Orthorhombic SbAsS2I2 from first principles

This crystal was derived from SbSBr (Pna21) by replacing Br by I, then making a 4 + 4 superlattice of Sb and As (001) planes (on the ordered crystal's own axes).

Structure relaxed by PBE+D3(BJ) in the program VASP. Also run on that structure: the hybrid HSE06@PBE (GPAW).

Computing times, on virtual CPUs of a shared server
Method | k-points | One run
PBE+D3(BJ) (VASP) | 6×3×1 | not given
HSE06@PBE (GPAW) | 3×2×1 | 2.6 min on 6 CPUs
One run is the wall time to compute the 24-atom cell from scratch, at fixed geometry with those k-points, plus any analysis of its bands, orbitals and charges, which differs between methods.

The HSE06@PBE k-mesh misses a band edge, which was reached by a step of 0.09 eV along the PBE+D3(BJ) bands. Spin-orbit coupling is left out of the properties listed below, though the crystal holds I. The formation energy's elemental references include the I2 molecule and the S8 molecule.

data_SbAsS2I2
_symmetry_space_group_name_H-M 'Pmc21'
_symmetry_Int_Tables_number 26
_cell_length_a 3.941
_cell_length_b 20.097
_cell_length_c 8.398
_cell_angle_alpha 90
_cell_angle_beta 90
_cell_angle_gamma 90
loop_
_atom_site_label
_atom_site_fract_x
_atom_site_fract_y
_atom_site_fract_z
S1 0 0.1415 0.1549
S2 0 0.6513 0.1605
S3 0.5 0.1046 0.8449
S4 0.5 0.3976 0.3397
I1 0 0.0346 0.4861
I2 0 0.5421 0.4842
I3 0.5 0.2057 0.5182
I4 0.5 0.2818 0.0112
As1 0 0.1823 0.9005
Sb1 0 0.3091 0.3769
As2 0.5 0.063 0.0987
Sb2 0.5 0.5633 0.1242

Property | PBE+D3(BJ) | HSE06@PBE
Band gap (eV) | 1.28 | 1.94
Formation energy (eV/atom) | −0.448 | n/a
Volume per atom (Å³) | 27.71 | n/a
Harmonic-mean electron mass (m_e) | 0.314 | n/a

In PBE+D3(BJ) the gap is nearly direct in this ordered cell; the valence edge is mainly I p and S p.

At 0 K, the machine-learned potential PET-OMat-S+D3(BJ) finds it unstable, with imaginary vibration at the zone centre (down to 34i cm⁻¹).